Relaxed structures: Pd4Cu5

One point defect at a time was put into Pd4Cu5: Cu vacancy (next to 8 Cu and 4 Pd); Pd vacancy; Cu-on-Pd antisite. The perfect cell has 27 atoms. Its lattice was held, and the atoms relaxed.

Pd4Cu5 (Immm), relaxed in r2SCAN:
{"group": "Immm", "cell": {"a": 2.733, "b": 8.101, "c": 10.647}, "sites": [["Cu", "2b", 0, 0.5, 0.5], ["Cu", "4h", 0, 0.1506, 0.5], ["Cu", "4j", 0, 0.5, 0.1679], ["Pd", "8l", 0, 0.1712, 0.1579]]}

Pd4Cu5 (Immm), relaxed in r2SCAN+D3(BJ):
{"group": "Immm", "cell": {"a": 2.716, "b": 8.052, "c": 10.559}, "sites": [["Cu", "2a", 0, 0, 0], ["Cu", "4g", 0, 0.3497, 0], ["Cu", "4i", 0, 0, 0.3322], ["Pd", "8l", 0, 0.3289, 0.3421]]}

A neutral Cu vacancy (next to 8 Cu and 4 Pd) in Pd4Cu5 (Immm), 27-atom cell, relaxed in r2SCAN:
{"group": "Imm2", "cell": {"a": 8.2, "b": 10.647, "c": 8.101}, "sites": [["Cu", "2b", 0, 0.5, 0.3444], ["Cu", "2b", 0, 0.5, 0.6914], ["Cu", "4c", 0.1598, 0, 0.4776], ["Cu", "4c", 0.165, 0, 0.8404], ["Cu", "4c", 0.1652, 0, 0.1795], ["Cu", "4d", 0, 0.1723, 0.3299], ["Cu", "8e", 0.1705, 0.3312, 0.8314], ["Pd", "4d", 0, 0.156, 0.6641], ["Pd", "4d", 0, 0.1643, 0.0061], ["Pd", "8e", 0.1649, 0.3526, 0.1573], ["Pd", "8e", 0.1673, 0.3398, 0.5072]]}

A neutral Cu vacancy (next to 8 Cu and 4 Pd) in Pd4Cu5 (Immm), 27-atom cell, relaxed in PBEsol:
{"group": "Imm2", "cell": {"a": 8.12, "b": 10.642, "c": 8.037}, "sites": [["Cu", "2b", 0, 0.5, 0.3457], ["Cu", "2b", 0, 0.5, 0.6882], ["Cu", "4c", 0.1604, 0, 0.4783], ["Cu", "4c", 0.1652, 0, 0.8414], ["Cu", "4c", 0.1655, 0, 0.1777], ["Cu", "4d", 0, 0.1715, 0.3297], ["Cu", "8e", 0.1694, 0.3322, 0.8314], ["Pd", "4d", 0, 0.1562, 0.6648], ["Pd", "4d", 0, 0.1655, 0.0058], ["Pd", "8e", 0.1649, 0.352, 0.1584], ["Pd", "8e", 0.1674, 0.3379, 0.5065]]}

A neutral Cu vacancy (next to 8 Cu and 4 Pd) in Pd4Cu5 (Immm), 27-atom cell, relaxed in r2SCAN+D3(BJ):
{"group": "Imm2", "cell": {"a": 8.147, "b": 10.559, "c": 8.052}, "sites": [["Cu", "2a", 0, 0, 0.3461], ["Cu", "2a", 0, 0, 0.6919], ["Cu", "4c", 0.1598, 0.5, 0.4763], ["Cu", "4c", 0.1651, 0.5, 0.8418], ["Cu", "4c", 0.1652, 0.5, 0.1789], ["Cu", "4d", 0, 0.3276, 0.3294], ["Cu", "8e", 0.1698, 0.1683, 0.8314], ["Pd", "4d", 0, 0.3351, 0.0062], ["Pd", "4d", 0, 0.3448, 0.6644], ["Pd", "8e", 0.1647, 0.1462, 0.1571], ["Pd", "8e", 0.1673, 0.1611, 0.5073]]}

A neutral Pd vacancy in Pd4Cu5 (Immm), 27-atom cell, relaxed in r2SCAN:
26
Lattice="-4.0998 4.0504 -5.3234 4.0998 4.0504 -5.3234 4.0998 -4.0504 -5.3234" pbc="T T T"
Cu 4.1 4.018 -12.456
Pd 4.1 1.325 -12.368
Cu 1.396 4.053 -12.42
Pd 1.382 1.38 -12.326
Cu 2.803 5.301 -10.7
Cu 0 0.029 -10.631
Cu 0 2.815 -10.636
Cu 2.754 2.817 -10.642
Pd 1.376 6.707 -8.995
Pd 1.352 1.413 -8.908
Pd 4.1 1.384 -8.924
Cu 1.372 4.046 -8.875
Cu 2.704 0.003 -7.097
Pd 2.718 -2.67 -7.002
Pd -2.697 2.683 -6.978
Pd 2.697 2.683 -6.978
Cu 1.297 1.251 -5.376
Cu 1.346 -1.234 -5.318
Cu 4.1 1.214 -5.342
Cu -1.322 4.042 -5.33
Cu 1.322 4.042 -5.33
Pd 2.724 2.656 -3.671
Pd 2.748 -2.637 -3.584
Cu 2.727 -0.004 -3.552
Pd 0 2.666 -3.624
Cu 0 0.003 -3.533

A neutral Pd vacancy in Pd4Cu5 (Immm), 27-atom cell, relaxed in PBEsol:
26
Lattice="-4.06 4.0184 -5.321 4.06 4.0184 -5.321 4.06 -4.0184 -5.321" pbc="T T T"
Pd 4.06 1.317 -12.358
Cu 1.379 4.025 -12.413
Cu 4.06 3.999 -12.443
Pd 1.368 1.364 -12.325
Cu 2.768 5.276 -10.691
Cu 0 0.015 -10.629
Cu 0 2.789 -10.634
Cu 2.722 2.793 -10.638
Pd 1.361 6.657 -8.97
Pd 1.338 1.395 -8.907
Pd 4.06 1.368 -8.927
Cu -1.352 4.014 -8.868
Cu 1.352 4.014 -8.868
Cu 2.681 0.007 -7.092
Pd 2.692 -2.655 -7.004
Pd -2.674 2.662 -6.998
Pd 2.674 2.662 -6.998
Cu 1.292 1.258 -5.37
Cu 1.338 -1.226 -5.317
Cu 4.06 1.221 -5.338
Cu -1.312 3.996 -5.332
Cu 1.312 3.996 -5.332
Pd 2.722 -2.624 -3.586
Pd 0 2.647 -3.607
Pd 2.699 2.639 -3.649
Cu 0 0.006 -3.537

A neutral Pd vacancy in Pd4Cu5 (Immm), 27-atom cell, relaxed in r2SCAN+D3(BJ):
26
Lattice="-4.0733 4.026 -5.2797 4.0733 4.026 -5.2797 4.0733 -4.026 -5.2797" pbc="T T T"
Cu 4.073 3.996 -12.355
Pd 4.073 1.313 -12.268
Cu 1.386 4.029 -12.316
Pd 1.374 1.372 -12.222
Cu 2.736 2.803 -10.554
Cu 2.79 5.273 -10.618
Cu 0 0.028 -10.542
Cu 0 2.8 -10.549
Pd 4.073 1.375 -8.851
Pd 1.368 6.666 -8.921
Pd 1.342 1.405 -8.832
Cu 1.361 4.02 -8.802
Cu 2.687 0.003 -7.036
Pd 2.7 -2.654 -6.942
Pd -2.678 2.669 -6.922
Pd 2.678 2.669 -6.922
Cu 1.337 -1.223 -5.274
Cu 1.284 1.247 -5.338
Cu 4.073 1.206 -5.299
Cu -1.309 4.012 -5.29
Cu 1.309 4.012 -5.29
Pd 2.732 -2.621 -3.552
Pd 0 2.65 -3.59
Pd 2.706 2.64 -3.641
Cu 0 0.005 -3.505
Cu 2.712 -0.006 -3.522

A neutral Cu-on-Pd antisite in Pd4Cu5 (Immm), 27-atom cell, relaxed in r2SCAN:
27
Lattice="-4.0998 4.0504 -5.3234 4.0998 4.0504 -5.3234 4.0998 -4.0504 -5.3234" pbc="T T T"
Cu 1.386 4.063 -12.421
Pd 4.1 1.328 -12.331
Pd 1.377 1.375 -12.285
Cu 2.785 5.315 -10.669
Cu 2.76 2.848 -10.649
Cu 0 8.065 -10.64
Pd 1.36 1.395 -8.975
Pd 4.1 1.382 -8.963
Pd 1.372 6.704 -8.95
Cu 1.368 4.055 -8.871
Cu 0 0.02 -7.13
Cu 2.714 0.012 -7.098
Cu 0 2.671 -7.084
Pd 2.722 -2.675 -6.961
Pd -2.695 2.668 -7.014
Pd 2.695 2.668 -7.014
Cu 1.34 -1.203 -5.325
Cu 4.1 -1.2 -5.325
Cu 4.1 1.245 -5.334
Cu 1.314 1.264 -5.346
Cu -1.325 3.993 -5.325
Cu 1.325 3.993 -5.325
Pd 2.739 -2.656 -3.652
Pd 0 2.66 -3.583
Pd 2.727 2.653 -3.627
Cu 0 0.01 -3.521
Cu 2.731 0.005 -3.548

A neutral Cu-on-Pd antisite in Pd4Cu5 (Immm), 27-atom cell, relaxed in PBEsol:
27
Lattice="-4.06 4.0184 -5.321 4.06 4.0184 -5.321 4.06 -4.0184 -5.321" pbc="T T T"
Cu 1.37 4.03 -12.414
Pd 4.06 1.322 -12.333
Pd 1.363 1.362 -12.294
Cu 2.752 5.279 -10.662
Cu 2.729 2.814 -10.643
Cu 0 8.005 -10.635
Pd 1.348 1.38 -8.961
Pd 4.06 1.368 -8.951
Cu 1.354 4.022 -8.868
Pd 1.358 6.655 -8.938
Cu 0 0.019 -7.121
Cu 2.69 0.012 -7.093
Cu 0 2.651 -7.08
Pd 2.697 -2.656 -6.973
Pd -2.673 2.649 -7.02
Pd 2.673 2.649 -7.02
Cu 1.331 -1.205 -5.322
Cu 4.06 -1.203 -5.322
Cu 4.06 1.242 -5.33
Cu 1.308 1.261 -5.341
Cu -1.317 3.966 -5.323
Cu 1.317 3.966 -5.323
Pd 2.712 -2.639 -3.64
Pd 0 2.642 -3.579
Pd 2.702 2.636 -3.617
Cu 0 0.008 -3.525
Cu 2.706 0.003 -3.547

A neutral Cu-on-Pd antisite in Pd4Cu5 (Immm), 27-atom cell, relaxed in r2SCAN+D3(BJ):
27
Lattice="-4.0733 4.026 -5.2797 4.0733 4.026 -5.2797 4.0733 -4.026 -5.2797" pbc="T T T"
Cu 1.377 4.04 -12.318
Pd 4.073 1.32 -12.224
Pd 1.369 1.365 -12.178
Cu 2.742 2.837 -10.561
Cu 2.767 5.285 -10.582
Cu 0 8.008 -10.552
Pd 1.352 1.385 -8.907
Pd 4.073 1.371 -8.895
Pd 1.364 6.663 -8.871
Cu 1.359 4.032 -8.799
Cu 0 0.023 -7.071
Cu 2.696 0.014 -7.038
Pd -2.679 2.651 -6.962
Cu 0 2.654 -7.03
Pd 2.679 2.651 -6.962
Pd 2.704 -2.661 -6.898
Cu 1.331 -1.189 -5.282
Cu 4.073 -1.187 -5.282
Cu 4.073 1.24 -5.29
Cu 1.306 1.259 -5.302
Cu -1.315 3.96 -5.282
Cu 1.315 3.96 -5.282
Pd 2.721 -2.642 -3.628
Pd 2.71 2.637 -3.592
Cu 0 0.012 -3.492
Cu 2.715 0.006 -3.519
Pd 0 2.643 -3.547
